Relaxed structures: Ti2NbSn

One point defect at a time was put into Ti2NbSn: Nb vacancy; Sn vacancy; Ti-on-Sn antisite. The perfect cell has 32 atoms. Its lattice was held, and the atoms relaxed.

Ti2NbSn (P4/mmm), relaxed in r2SCAN (our DFT code):
{"group": "P4/mmm", "cell": {"a": 4.434, "c": 3.631}, "sites": [["Nb", "1a", 0, 0, 0], ["Sn", "1c", 0.5, 0.5, 0], ["Ti", "2e", 0, 0.5, 0.5]]}

Ti2NbSn (P4/mmm), relaxed in PBEsol (our DFT code):
{"group": "P4/mmm", "cell": {"a": 4.4, "c": 3.586}, "sites": [["Nb", "1a", 0, 0, 0], ["Sn", "1c", 0.5, 0.5, 0], ["Ti", "2e", 0, 0.5, 0.5]]}

Ti2NbSn (P4/mmm), relaxed in r2SCAN+SOC (our DFT code):
{"group": "P4/mmm", "cell": {"a": 4.434, "c": 3.629}, "sites": [["Nb", "1a", 0, 0, 0], ["Sn", "1c", 0.5, 0.5, 0], ["Ti", "2e", 0, 0.5, 0.5]]}

Ti2NbSn (P4/mmm), relaxed in rev-vdW-DF2 (CP2K):
{"group": "P4/mmm", "cell": {"a": 4.463, "c": 3.623}, "sites": [["Nb", "1a", 0, 0, 0], ["Sn", "1c", 0.5, 0.5, 0], ["Ti", "2e", 0, 0.5, 0.5]]}

A neutral Nb vacancy in Ti2NbSn (P4/mmm), 32-atom cell, relaxed in r2SCAN (our DFT code):
{"group": "I4/mmm", "cell": {"a": 8.868, "c": 14.524}, "sites": [["Nb", "2b", 0, 0, 0.5], ["Nb", "4c", 0, 0.5, 0], ["Nb", "4d", 0, 0.5, 0.25], ["Nb", "4e", 0, 0, 0.2545], ["Sn", "8f", 0.25, 0.25, 0.25], ["Sn", "8h", 0.2481, 0.2481, 0.5], ["Ti", "16n", 0, 0.2448, 0.1243], ["Ti", "16n", 0, 0.2516, 0.3747]]}

A neutral Nb vacancy in Ti2NbSn (P4/mmm), 32-atom cell, relaxed in PBEsol (our DFT code):
{"group": "I4/mmm", "cell": {"a": 8.8, "c": 14.343}, "sites": [["Nb", "2b", 0, 0, 0.5], ["Nb", "4c", 0, 0.5, 0], ["Nb", "4d", 0, 0.5, 0.25], ["Nb", "4e", 0, 0, 0.2547], ["Sn", "8f", 0.25, 0.25, 0.25], ["Sn", "8h", 0.2479, 0.2479, 0.5], ["Ti", "16n", 0, 0.2442, 0.1241], ["Ti", "16n", 0, 0.2515, 0.3746]]}

A neutral Nb vacancy in Ti2NbSn (P4/mmm), 32-atom cell, relaxed in r2SCAN+SOC (our DFT code):
{"group": "I4/mmm", "cell": {"a": 8.868, "c": 14.516}, "sites": [["Nb", "2b", 0, 0, 0.5], ["Nb", "4c", 0, 0.5, 0], ["Nb", "4d", 0, 0.5, 0.25], ["Nb", "4e", 0, 0, 0.2545], ["Sn", "8f", 0.25, 0.25, 0.25], ["Sn", "8h", 0.2481, 0.2481, 0.5], ["Ti", "16n", 0, 0.2448, 0.1243], ["Ti", "16n", 0, 0.2516, 0.3747]]}

A neutral Sn vacancy in Ti2NbSn (P4/mmm), 32-atom cell, relaxed in r2SCAN (our DFT code):
{"group": "I4/mmm", "cell": {"a": 8.868, "c": 14.524}, "sites": [["Nb", "8f", 0.25, 0.25, 0.25], ["Nb", "8h", 0.2494, 0.2494, 0], ["Sn", "2a", 0, 0, 0], ["Sn", "4c", 0, 0.5, 0], ["Sn", "4d", 0, 0.5, 0.25], ["Sn", "4e", 0, 0, 0.2507], ["Ti", "16n", 0, 0.2422, 0.3791], ["Ti", "16n", 0, 0.2504, 0.1242]]}

A neutral Sn vacancy in Ti2NbSn (P4/mmm), 32-atom cell, relaxed in PBEsol (our DFT code):
{"group": "I4/mmm", "cell": {"a": 8.8, "c": 14.343}, "sites": [["Nb", "8f", 0.25, 0.25, 0.25], ["Nb", "8h", 0.2493, 0.2493, 0], ["Sn", "2a", 0, 0, 0], ["Sn", "4c", 0, 0.5, 0], ["Sn", "4d", 0, 0.5, 0.25], ["Sn", "4e", 0, 0, 0.2496], ["Ti", "16n", 0, 0.2407, 0.3793], ["Ti", "16n", 0, 0.2507, 0.124]]}

A neutral Sn vacancy in Ti2NbSn (P4/mmm), 32-atom cell, relaxed in r2SCAN+SOC (our DFT code):
{"group": "I4/mmm", "cell": {"a": 8.868, "c": 14.516}, "sites": [["Nb", "8f", 0.25, 0.25, 0.25], ["Nb", "8h", 0.2495, 0.2495, 0], ["Sn", "2a", 0, 0, 0], ["Sn", "4c", 0, 0.5, 0], ["Sn", "4d", 0, 0.5, 0.25], ["Sn", "4e", 0, 0, 0.2507], ["Ti", "16n", 0, 0.2421, 0.3791], ["Ti", "16n", 0, 0.2505, 0.1242]]}

A neutral Ti-on-Sn antisite in Ti2NbSn (P4/mmm), 32-atom cell, relaxed in r2SCAN (our DFT code):
{"group": "I4/mmm", "cell": {"a": 8.868, "c": 14.524}, "sites": [["Nb", "8f", 0.25, 0.25, 0.25], ["Nb", "8h", 0.2473, 0.2473, 0.5], ["Sn", "2a", 0, 0, 0], ["Sn", "4c", 0, 0.5, 0], ["Sn", "4d", 0, 0.5, 0.25], ["Sn", "4e", 0, 0, 0.2538], ["Ti", "2b", 0, 0, 0.5], ["Ti", "16n", 0, 0.2494, 0.3767], ["Ti", "16n", 0, 0.2495, 0.1266]]}

A neutral Ti-on-Sn antisite in Ti2NbSn (P4/mmm), 32-atom cell, relaxed in PBEsol (our DFT code):
{"group": "I4/mmm", "cell": {"a": 8.8, "c": 14.343}, "sites": [["Nb", "8f", 0.25, 0.25, 0.25], ["Nb", "8h", 0.2481, 0.2481, 0.5], ["Sn", "2a", 0, 0, 0], ["Sn", "4c", 0, 0.5, 0], ["Sn", "4d", 0, 0.5, 0.25], ["Sn", "4e", 0, 0, 0.2534], ["Ti", "2b", 0, 0, 0.5], ["Ti", "16n", 0, 0.249, 0.3767], ["Ti", "16n", 0, 0.2494, 0.1263]]}

A neutral Ti-on-Sn antisite in Ti2NbSn (P4/mmm), 32-atom cell, relaxed in r2SCAN+SOC (our DFT code):
{"group": "I4/mmm", "cell": {"a": 8.868, "c": 14.516}, "sites": [["Nb", "8f", 0.25, 0.25, 0.25], ["Nb", "8h", 0.2472, 0.2472, 0.5], ["Sn", "2a", 0, 0, 0], ["Sn", "4c", 0, 0.5, 0], ["Sn", "4d", 0, 0.5, 0.25], ["Sn", "4e", 0, 0, 0.2538], ["Ti", "2b", 0, 0, 0.5], ["Ti", "16n", 0, 0.2495, 0.3767], ["Ti", "16n", 0, 0.2495, 0.1266]]}

A neutral Ti-on-Sn antisite in Ti2NbSn (P4/mmm), 32-atom cell, relaxed in rev-vdW-DF2 (CP2K):
{"group": "I4/mmm", "cell": {"a": 8.926, "c": 14.491}, "sites": [["Nb", "8f", 0.25, 0.25, 0.25], ["Nb", "8h", 0.2473, 0.2473, 0.5], ["Sn", "2a", 0, 0, 0], ["Sn", "4c", 0, 0.5, 0], ["Sn", "4d", 0, 0.5, 0.25], ["Sn", "4e", 0, 0, 0.2536], ["Ti", "2b", 0, 0, 0.5], ["Ti", "16n", 0, 0.2482, 0.3772], ["Ti", "16n", 0, 0.2494, 0.1263]]}
